Monoclinic Hf2VWC4 from first principles

This crystal was built from Hf2NbWC4 (C2/m; itself made from HfWC2 by substitution) by replacing Nb by V.

How was it computed?
Structure relaxed by r2SCAN in the program VASP. Relaxed separately: PBEsol (Quantum ESPRESSO) and the machine-learned potential SevenNet-0.

Computing times, on virtual CPUs of a shared Intel Xeon server
Method | k-points | One run
r2SCAN (VASP) | 12×12×7 | not given
PBEsol (Quantum ESPRESSO) | 12×12×7 | 5 min on 16 CPUs
LAK (VASP) | 12×12×7 | not given
SevenNet-0 | n/a | under 1 s on 1 CPU
One run is the wall time to compute the 8-atom cell from scratch, at fixed geometry with those k-points, plus any analysis of its bands, orbitals and charges, which differs between methods.

The formation energy's elemental references include diamond-cubic C. The density of states is a broadened average over interpolated bands, and can be 20% or more from the value at the Fermi level itself.

Where are the atoms?
data_Hf2VWC4
_symmetry_space_group_name_H-M 'C2/m'
_symmetry_Int_Tables_number 12
_cell_length_a 10.448
_cell_length_b 3.138
_cell_length_c 5.432
_cell_angle_alpha 90
_cell_angle_beta 100.01
_cell_angle_gamma 90
loop_
_atom_site_label
_atom_site_fract_x
_atom_site_fract_y
_atom_site_fract_z
C1 0.1161 0 0.8741
C2 0.6176 0 0.37
V1 0 0.5 0
Hf1 0.2483 0 0.2474
W1 0 0 0.5

What is known of its stability?
At 0 K, SevenNet-0 finds no imaginary vibration in a supercell of 64 atoms.

What does the calculation predict?
Method | Formation energy (eV/atom) | Volume per atom (Å³) | Bulk modulus (GPa) | Density of states at E_F (states/eV per atom)
r2SCAN | −0.706 | 10.96 | n/a | 0.36
PBEsol | −0.630 | 10.77 | n/a | 0.36
SevenNet-0 | −0.628 | 11.08 | 284 | n/a

It has no band gap in r2SCAN, and the states at the Fermi level are mainly V d and W d.